Relaxed structures: InGa5P5Sb

In InGa5P5Sb, every P atom was replaced by N or As. Each began in the structure of InGa5P5Sb, and the atoms and the lattice relaxed within its symmetry.

InGa5P5Sb (P3m1), relaxed in PBE (SIESTA):
{"group": "P3m1", "cell": {"a": 4.041, "c": 20.049}, "sites": [["Ga", "1b", "1/3", "2/3", 0.338], ["Ga", "1b", "1/3", "2/3", 0.99], ["Ga", "1c", "2/3", "1/3", 0.1808], ["Ga", "1c", "2/3", "1/3", 0.4963], ["Ga", "1c", "2/3", "1/3", 0.8319], ["In", "1b", "1/3", "2/3", 0.6648], ["P", "1b", "1/3", "2/3", 0.4584], ["P", "1b", "1/3", "2/3", 0.7942], ["P", "1c", "2/3", "1/3", 0.2999], ["P", "1c", "2/3", "1/3", 0.6161], ["P", "1c", "2/3", "1/3", 0.9529], ["Sb", "1b", "1/3", "2/3", 0.1247]]}

InGa5N5Sb (P3m1), relaxed in PBE (SIESTA):
{"group": "P3m1", "cell": {"a": 3.288, "c": 19.742}, "sites": [["Ga", "1b", "1/3", "2/3", 0.3827], ["Ga", "1b", "1/3", "2/3", 0.9382], ["Ga", "1c", "2/3", "1/3", 0.2472], ["Ga", "1c", "2/3", "1/3", 0.5148], ["Ga", "1c", "2/3", "1/3", 0.8042], ["In", "1b", "1/3", "2/3", 0.66], ["N", "1b", "1/3", "2/3", 0.4829], ["N", "1b", "1/3", "2/3", 0.7719], ["N", "1c", "2/3", "1/3", 0.3507], ["N", "1c", "2/3", "1/3", 0.6137], ["N", "1c", "2/3", "1/3", 0.9044], ["Sb", "1b", "1/3", "2/3", 0.0774]]}

InGa5As5Sb (P3m1), relaxed in PBE (SIESTA):
{"group": "P3m1", "cell": {"a": 4.183, "c": 20.72}, "sites": [["As", "1b", "1/3", "2/3", 0.4568], ["As", "1b", "1/3", "2/3", 0.7955], ["As", "1c", "2/3", "1/3", 0.2962], ["As", "1c", "2/3", "1/3", 0.6165], ["As", "1c", "2/3", "1/3", 0.9561], ["Ga", "1b", "1/3", "2/3", 0.3353], ["Ga", "1b", "1/3", "2/3", 0.995], ["Ga", "1c", "2/3", "1/3", 0.1754], ["Ga", "1c", "2/3", "1/3", 0.4956], ["Ga", "1c", "2/3", "1/3", 0.8342], ["In", "1b", "1/3", "2/3", 0.6657], ["Sb", "1b", "1/3", "2/3", 0.1256]]}

InGa5As5Sb (P3m1), held on the lattice of InGa5P5Sb, relaxed in LDA (VASP):
{"group": "P3m1", "cell": {"a": 3.93, "c": 19.509}, "sites": [["As", "1b", "1/3", "2/3", 0.4565], ["As", "1b", "1/3", "2/3", 0.7966], ["As", "1c", "2/3", "1/3", 0.2966], ["As", "1c", "2/3", "1/3", 0.6153], ["As", "1c", "2/3", "1/3", 0.9565], ["Ga", "1b", "1/3", "2/3", 0.3349], ["Ga", "1b", "1/3", "2/3", 0.9946], ["Ga", "1c", "2/3", "1/3", 0.1761], ["Ga", "1c", "2/3", "1/3", 0.4947], ["Ga", "1c", "2/3", "1/3", 0.8347], ["In", "1b", "1/3", "2/3", 0.6671], ["Sb", "1b", "1/3", "2/3", 0.1245]]}

InGa5As5Sb (P3m1), held on the lattice of InGa5P5Sb, relaxed in PBE (SIESTA):
{"group": "P3m1", "cell": {"a": 4.041, "c": 20.048}, "sites": [["As", "1b", "1/3", "2/3", 0.4566], ["As", "1b", "1/3", "2/3", 0.7962], ["As", "1c", "2/3", "1/3", 0.2964], ["As", "1c", "2/3", "1/3", 0.6158], ["As", "1c", "2/3", "1/3", 0.9564], ["Ga", "1b", "1/3", "2/3", 0.335], ["Ga", "1b", "1/3", "2/3", 0.9948], ["Ga", "1c", "2/3", "1/3", 0.1757], ["Ga", "1c", "2/3", "1/3", 0.4951], ["Ga", "1c", "2/3", "1/3", 0.8346], ["In", "1b", "1/3", "2/3", 0.6667], ["Sb", "1b", "1/3", "2/3", 0.1248]]}
